Relaxed structures: Ba2ZrTiO6

Biaxial strain was applied to Ba2ZrTiO6 in the (001) plane. Positive strain is tensile. The atoms and the rest of the lattice relaxed, so that the only stress is the imposed one.

Ba2ZrTiO6 (P4/mmm), unstable to distortion according to a learned potential, relaxed in PBEsol (VASP):
{"group": "P4/mmm", "cell": {"a": 5.764, "c": 4.112}, "sites": [["Ba", "2e", 0, 0.5, 0.5], ["O", "1b", 0, 0, 0.5], ["O", "1d", 0.5, 0.5, 0.5], ["O", "4j", 0.2421, 0.2421, 0], ["Ti", "1a", 0, 0, 0], ["Zr", "1c", 0.5, 0.5, 0]]}

Ba2ZrTiO6 (P4/mmm), -2.4% biaxial strain in the (001) plane, relaxed in PBEsol (VASP):
{"group": "P4/mmm", "cell": {"a": 5.626, "c": 4.176}, "sites": [["Ba", "2e", 0, 0.5, 0.5], ["O", "1b", 0, 0, 0.5], ["O", "1d", 0.5, 0.5, 0.5], ["O", "4j", 0.2418, 0.2418, 0], ["Ti", "1a", 0, 0, 0], ["Zr", "1c", 0.5, 0.5, 0]]}

Ba2ZrTiO6 (P4/mmm), -1.2% biaxial strain in the (001) plane, relaxed in PBEsol (VASP):
{"group": "P4/mmm", "cell": {"a": 5.695, "c": 4.143}, "sites": [["Ba", "2e", 0, 0.5, 0.5], ["O", "1b", 0, 0, 0.5], ["O", "1d", 0.5, 0.5, 0.5], ["O", "4j", 0.2419, 0.2419, 0], ["Ti", "1a", 0, 0, 0], ["Zr", "1c", 0.5, 0.5, 0]]}

Ba2ZrTiO6 (P4/mmm), +1.2% biaxial strain in the (001) plane, relaxed in PBEsol (VASP):
{"group": "P4/mmm", "cell": {"a": 5.833, "c": 4.083}, "sites": [["Ba", "2e", 0, 0.5, 0.5], ["O", "1b", 0, 0, 0.5], ["O", "1d", 0.5, 0.5, 0.5], ["O", "4j", 0.2422, 0.2422, 0], ["Ti", "1a", 0, 0, 0], ["Zr", "1c", 0.5, 0.5, 0]]}

Ba2ZrTiO6 (P4/mmm), +2.4% biaxial strain in the (001) plane, relaxed in PBEsol (VASP):
{"group": "P4/mmm", "cell": {"a": 5.902, "c": 4.057}, "sites": [["Ba", "2e", 0, 0.5, 0.5], ["O", "1b", 0, 0, 0.5], ["O", "1d", 0.5, 0.5, 0.5], ["O", "4j", 0.2424, 0.2424, 0], ["Ti", "1a", 0, 0, 0], ["Zr", "1c", 0.5, 0.5, 0]]}

Ba2ZrTiO6 (P4/mmm), +2.4% biaxial strain in the (001) plane, other dimensions held, relaxed in PBEsol (VASP):
{"group": "P4/mmm", "cell": {"a": 5.902, "c": 4.112}, "sites": [["Ba", "2e", 0, 0.5, 0.5], ["O", "1b", 0, 0, 0.5], ["O", "1d", 0.5, 0.5, 0.5], ["O", "4j", 0.2424, 0.2424, 0], ["Ti", "1a", 0, 0, 0], ["Zr", "1c", 0.5, 0.5, 0]]}
